Relaxed structures: CaZrSiGeO7

In CaZrSiGeO7, every Zr atom was replaced by Ti or Hf. Each began in the structure of CaZrSiGeO7, and the atoms and the lattice relaxed within its symmetry.

CaZrSiGeO7 (P1), relaxed in HSE06 (VASP):
11
Lattice="3.4963 -4.3657 0.0458 3.4933 4.3632 -0.0677 -0.9832 -0.06 4.6847" pbc="T T T"
Ca 6.818 0.04 0.218
O 1.675 1.209 0.884
O 4.588 -0.379 1.074
O 4.034 2.528 1.323
Ge 4.576 -1.877 1.959
O 2.941 -2.505 2.23
Si 1.458 -1.945 2.722
O 1.911 2.568 3.424
O 1.639 -0.524 3.485
O 4.373 1.291 3.682
Zr 2.517 0.92 4.612

CaZrSiGeO7 (P1), relaxed in PBEsol (VASP):
11
Lattice="3.484 -4.3481 0.0528 3.4975 4.359 -0.0692 -0.9785 -0.0661 4.6899" pbc="T T T"
Ca 6.807 0.063 0.237
O 1.679 1.187 0.889
O 4.597 -0.355 1.08
O 4.011 2.538 1.32
Ge 4.581 -1.862 1.973
O 2.934 -2.516 2.216
Si 1.448 -1.944 2.72
O 1.923 2.579 3.445
O 1.636 -0.517 3.49
O 4.374 1.278 3.688
Zr 2.521 0.915 4.616

CaTiSiGeO7 (P1), relaxed in PBEsol (VASP):
11
Lattice="3.3942 -4.1749 0.0745 3.4181 4.1947 -0.0457 -0.9247 -0.0649 4.6092" pbc="T T T"
Ca 6.65 0.105 0.229
O 1.73 1.105 0.862
O 4.41 -0.298 1.071
O 3.909 2.457 1.3
Ge 4.508 -1.795 1.984
O 2.88 -2.504 2.234
Si 1.407 -1.853 2.679
O 1.912 2.451 3.439
O 1.695 -0.429 3.454
O 4.205 1.246 3.686
Ti 2.488 0.878 4.563

CaTiSiGeO7 (P1), relaxed in r2SCAN (VASP):
11
Lattice="3.4081 -4.184 0.0761 3.4235 4.1971 -0.0365 -0.9199 -0.0599 4.6039" pbc="T T T"
Ca 6.684 0.103 0.222
O 1.743 1.117 0.88
O 4.419 -0.311 1.075
O 3.947 2.456 1.305
Ge 4.514 -1.8 1.99
O 2.891 -2.502 2.252
Si 1.419 -1.853 2.679
O 1.911 2.451 3.435
O 1.688 -0.438 3.457
O 4.214 1.246 3.677
Ti 2.502 0.884 4.566

CaHfSiGeO7 (P1), relaxed in PBEsol (VASP):
11
Lattice="3.4755 -4.3198 0.0531 3.4876 4.3296 -0.0675 -0.9747 -0.065 4.6719" pbc="T T T"
Ca 6.787 0.069 0.235
O 1.685 1.175 0.879
O 4.567 -0.347 1.076
O 4.003 2.517 1.309
Ge 4.569 -1.853 1.966
O 2.928 -2.52 2.215
Si 1.445 -1.928 2.712
O 1.922 2.554 3.436
O 1.65 -0.501 3.474
O 4.348 1.271 3.681
Hf 2.517 0.918 4.603

CaHfSiGeO7 (P1), relaxed in r2SCAN (VASP):
11
Lattice="3.4872 -4.326 0.0556 3.4927 4.3305 -0.0608 -0.9708 -0.0622 4.6667" pbc="T T T"
Ca 6.812 0.067 0.231
O 1.697 1.184 0.891
O 4.57 -0.359 1.08
O 4.036 2.514 1.314
Ge 4.574 -1.859 1.972
O 2.938 -2.517 2.232
Si 1.456 -1.927 2.711
O 1.919 2.551 3.432
O 1.655 -0.508 3.474
O 4.356 1.279 3.675
Hf 2.529 0.919 4.603

CaTiSiGeO7 (P1), held on the lattice of CaZrSiGeO7, relaxed in HSE06 (VASP):
11
Lattice="3.4964 -4.3667 0.0451 3.4926 4.3636 -0.0676 -0.9835 -0.0594 4.6847" pbc="T T T"
Ca 6.776 0.016 0.213
O 1.748 1.219 0.813
O 4.507 -0.358 1.049
O 4.032 2.52 1.334
Ge 4.585 -1.888 1.928
O 2.946 -2.535 2.259
Si 1.458 -1.93 2.745
O 1.919 2.475 3.424
O 1.76 -0.471 3.512
O 4.304 1.35 3.747
Ti 2.488 0.926 4.585

CaTiSiGeO7 (P1), held on the lattice of CaZrSiGeO7, relaxed in PBEsol (VASP):
11
Lattice="3.484 -4.3484 0.0526 3.4973 4.3592 -0.0689 -0.9784 -0.0659 4.6898" pbc="T T T"
Ca 6.765 0.04 0.232
O 1.744 1.197 0.813
O 4.509 -0.331 1.055
O 4.01 2.525 1.33
Ge 4.59 -1.874 1.943
O 2.939 -2.55 2.246
Si 1.449 -1.928 2.744
O 1.931 2.494 3.444
O 1.764 -0.466 3.512
O 4.307 1.339 3.755
Ti 2.501 0.922 4.598

CaTiSiGeO7 (P1), held on the lattice of CaZrSiGeO7, relaxed in r2SCAN (VASP):
11
Lattice="3.4974 -4.361 0.0549 3.5051 4.3674 -0.0624 -0.9755 -0.0632 4.6865" pbc="T T T"
Ca 6.799 0.037 0.228
O 1.754 1.211 0.826
O 4.516 -0.345 1.061
O 4.046 2.523 1.336
Ge 4.595 -1.881 1.951
O 2.95 -2.55 2.262
Si 1.461 -1.93 2.745
O 1.932 2.496 3.439
O 1.76 -0.475 3.51
O 4.322 1.345 3.748
Ti 2.515 0.928 4.603
